Relaxed structures: ZrMoO5

Biaxial strain was applied to ZrMoO5 in the (010) plane. Positive strain is tensile. Indices refer to the conventional cell of the ordered crystal (Pm). The atoms and the rest of the lattice relaxed, so that the only stress is the imposed one.

ZrMoO5 (Pm), unstable to distortion according to a learned potential, relaxed in PBE (VASP):
{"group": "Pm", "cell": {"a": 3.975, "b": 3.795, "c": 6.591, "beta": 98.44}, "sites": [["Mo", "1a", 0.737, 0, 0.7825], ["O", "1a", 0.1956, 0, 0.8334], ["O", "1a", 0.6103, 0, 0.5132], ["O", "1a", 0.7481, 0, 0.0894], ["O", "1b", 0.223, 0.5, 0.2772], ["O", "1b", 0.6903, 0.5, 0.7957], ["Zr", "1a", 0.2956, 0, 0.2087]]}

ZrMoO5 (Pm), -1% biaxial strain in the (010) plane, relaxed in PBE (VASP):
{"group": "Pm", "cell": {"a": 3.935, "b": 3.802, "c": 6.526, "beta": 98.44}, "sites": [["Mo", "1a", 0.7364, 0, 0.782], ["O", "1a", 0.1993, 0, 0.8332], ["O", "1a", 0.6132, 0, 0.5103], ["O", "1a", 0.7475, 0, 0.0901], ["O", "1b", 0.2197, 0.5, 0.2795], ["O", "1b", 0.6925, 0.5, 0.7945], ["Zr", "1a", 0.2914, 0, 0.2103]]}

ZrMoO5 (Pm), -0.5% biaxial strain in the (010) plane, relaxed in PBE (VASP):
{"group": "Pm", "cell": {"a": 3.955, "b": 3.799, "c": 6.559, "beta": 98.44}, "sites": [["Mo", "1a", 0.7367, 0, 0.7823], ["O", "1a", 0.1975, 0, 0.8333], ["O", "1a", 0.6115, 0, 0.5118], ["O", "1a", 0.7479, 0, 0.0898], ["O", "1b", 0.2214, 0.5, 0.2783], ["O", "1b", 0.6915, 0.5, 0.7951], ["Zr", "1a", 0.2935, 0, 0.2095]]}

ZrMoO5 (Pm), +0.5% biaxial strain in the (010) plane, relaxed in PBE (VASP):
{"group": "Pm", "cell": {"a": 3.994, "b": 3.792, "c": 6.625, "beta": 98.44}, "sites": [["Mo", "1a", 0.7372, 0, 0.7826], ["O", "1a", 0.1936, 0, 0.8336], ["O", "1a", 0.6098, 0, 0.5146], ["O", "1a", 0.7481, 0, 0.089], ["O", "1b", 0.2249, 0.5, 0.2762], ["O", "1b", 0.6887, 0.5, 0.7963], ["Zr", "1a", 0.2977, 0, 0.2077]]}

ZrMoO5 (Pm), +1% biaxial strain in the (010) plane, relaxed in PBE (VASP):
{"group": "Pm", "cell": {"a": 4.014, "b": 3.787, "c": 6.657, "beta": 98.44}, "sites": [["Mo", "1a", 0.7374, 0, 0.7828], ["O", "1a", 0.1915, 0, 0.8338], ["O", "1a", 0.6095, 0, 0.5159], ["O", "1a", 0.748, 0, 0.0886], ["O", "1b", 0.2268, 0.5, 0.2752], ["O", "1b", 0.687, 0.5, 0.7969], ["Zr", "1a", 0.2997, 0, 0.2068]]}

ZrMoO5 (Pm), +1% biaxial strain in the (010) plane, other dimensions held, relaxed in PBE (VASP):
{"group": "Pm", "cell": {"a": 4.014, "b": 3.795, "c": 6.657, "beta": 98.44}, "sites": [["Mo", "1a", 0.7373, 0, 0.7831], ["O", "1a", 0.1915, 0, 0.8339], ["O", "1a", 0.6082, 0, 0.5162], ["O", "1a", 0.7479, 0, 0.0887], ["O", "1b", 0.2273, 0.5, 0.2742], ["O", "1b", 0.6885, 0.5, 0.7969], ["Zr", "1a", 0.2995, 0, 0.207]]}
